Relaxed structures: Y3Zn2Ga

In Y3Zn2Ga, a fraction x of the Ga atoms was replaced by Al. Every composition used one cell of 12 atoms with 2 of these sites, and the atoms and the lattice relaxed.

Y3Zn2Ga (C2/m), relaxed in SOGGA11 (VASP):
{"group": "C2/m", "cell": {"a": 8.918, "b": 5.146, "c": 6.324, "beta": 90.0}, "sites": [["Ga", "2c", 0, 0, 0.5], ["Y", "2a", 0, 0, 0], ["Y", "4i", 0.1667, 0.5, 0.6642], ["Zn", "4i", 0.1667, 0.5, 0.1517]]}

Y6Zn4AlGa (C2/m), relaxed in PBEsol (our DFT code):
{"group": "C2/m", "cell": {"a": 15.0, "b": 4.989, "c": 8.653, "beta": 125.21}, "sites": [["Al", "2d", 0, 0.5, 0.5], ["Ga", "2a", 0, 0, 0], ["Y", "4i", 0.0849, 0, 0.4145], ["Y", "4i", 0.0851, 0.5, 0.9216], ["Y", "4i", 0.2484, 0, 0.2451], ["Zn", "4i", 0.1649, 0, 0.8259], ["Zn", "4i", 0.1715, 0.5, 0.3435]]}

Y6Zn4AlGa (C2/m), relaxed in SOGGA11 (VASP):
{"group": "C2/m", "cell": {"a": 15.514, "b": 5.157, "c": 8.944, "beta": 125.19}, "sites": [["Al", "2d", 0, 0.5, 0.5], ["Ga", "2a", 0, 0, 0], ["Y", "4i", 0.0831, 0, 0.7535], ["Y", "4i", 0.0837, 0.5, 0.2474], ["Y", "4i", 0.2485, 0, 0.2513], ["Zn", "4i", 0.1683, 0, 0.5073], ["Zn", "4i", 0.1754, 0.5, 0.0043]]}

Y6Zn4AlGa (C2/m), relaxed in r2SCAN+SOC (our DFT code):
{"group": "C2/m", "cell": {"a": 15.18, "b": 5.047, "c": 8.754, "beta": 125.2}, "sites": [["Al", "2d", 0, 0.5, 0.5], ["Ga", "2a", 0, 0, 0], ["Y", "4i", 0.0844, 0, 0.4139], ["Y", "4i", 0.0848, 0.5, 0.9214], ["Y", "4i", 0.2483, 0, 0.2448], ["Zn", "4i", 0.1663, 0, 0.8268], ["Zn", "4i", 0.1733, 0.5, 0.3457]]}

Y6Zn4AlGa (C2/m), relaxed in HSE06 (our DFT code):
{"group": "C2/m", "cell": {"a": 15.245, "b": 5.069, "c": 8.79, "beta": 125.2}, "sites": [["Al", "2d", 0, 0.5, 0.5], ["Ga", "2a", 0, 0, 0], ["Y", "4i", 0.0836, 0, 0.4142], ["Y", "4i", 0.0841, 0.5, 0.9197], ["Y", "4i", 0.2487, 0, 0.2464], ["Zn", "4i", 0.1685, 0, 0.83], ["Zn", "4i", 0.1742, 0.5, 0.3457]]}

Y3Zn2Al (C2/m), relaxed in r2SCAN (our DFT code):
{"group": "C2/m", "cell": {"a": 8.767, "b": 5.064, "c": 6.216, "beta": 90.04}, "sites": [["Al", "2c", 0, 0, 0.5], ["Y", "2a", 0, 0, 0], ["Y", "4i", 0.1667, 0.5, 0.6742], ["Zn", "4i", 0.1667, 0.5, 0.1699]]}

Y3Zn2Al (C2/m), relaxed in PBEsol (our DFT code):
{"group": "C2/m", "cell": {"a": 8.665, "b": 5.003, "c": 6.144, "beta": 90.03}, "sites": [["Al", "2c", 0, 0, 0.5], ["Y", "2a", 0, 0, 0], ["Y", "4i", 0.1667, 0.5, 0.6749], ["Zn", "4i", 0.1667, 0.5, 0.1731]]}

Y3Zn2Al (C2/m), relaxed in HSE06 (our DFT code):
{"group": "C2/m", "cell": {"a": 8.804, "b": 5.083, "c": 6.24, "beta": 90.02}, "sites": [["Al", "2c", 0, 0, 0.5], ["Y", "2a", 0, 0, 0], ["Y", "4i", 0.1667, 0.5, 0.6712], ["Zn", "4i", 0.1667, 0.5, 0.1647]]}
